Relaxed structures: NpNi2

In NpNi2, every Ni atom was replaced by Fe, Co or Ir. Each began in the structure of NpNi2, and the atoms and the lattice relaxed within its symmetry.

NpNi2 (R-3m), spin-polarized, relaxed in LDA (our DFT code):
{"group": "R-3m", "cell": {"a": 4.811, "c": 11.977}, "sites": [["Ni", "3a", 0, 0, 0], ["Ni", "9d", 0, 0.5, 0.5], ["Np", "6c", 0, 0, 0.3689]]}

NpCo2 (R-3m), spin-polarized, relaxed in LDA (our DFT code):
{"group": "R-3m", "cell": {"a": 4.788, "c": 11.391}, "sites": [["Co", "3a", 0, 0, 0], ["Co", "9d", 0, 0.5, 0.5], ["Np", "6c", 0, 0, 0.3811]]}

NpCo2 (R-3m), spin-polarized, relaxed in r2SCAN (VASP) (doubtful):
{"group": "R-3m", "cell": {"a": 4.906, "c": 25.121}, "sites": [["Co", "3a", 0, 0, 0], ["Co", "3b", 0, 0, 0.5], ["Co", "18h", 0.0031, 0.5016, 0.2518], ["Np", "6c", 0, 0, 0.18], ["Np", "6c", 0, 0, 0.3042]]}

NpIr2 (R-3m), spin-polarized, relaxed in PBEsol (our DFT code):
{"group": "R-3m", "cell": {"a": 5.254, "c": 12.932}, "sites": [["Ir", "3a", 0, 0, 0], ["Ir", "9d", 0, 0.5, 0.5], ["Np", "6c", 0, 0, 0.3728]]}

NpIr2 (R-3m), spin-polarized, relaxed in LDA (our DFT code):
{"group": "R-3m", "cell": {"a": 5.22, "c": 12.845}, "sites": [["Ir", "3b", 0, 0, 0.5], ["Ir", "9e", 0, 0.5, 0], ["Np", "6c", 0, 0, 0.1272]]}

NpIr2 (R-3m), spin-polarized, relaxed in r2SCAN (VASP):
{"group": "R-3m", "cell": {"a": 5.347, "c": 13.116}, "sites": [["Ir", "3a", 0, 0, 0], ["Ir", "9d", 0, 0.5, 0.5], ["Np", "6c", 0, 0, 0.3749]]}
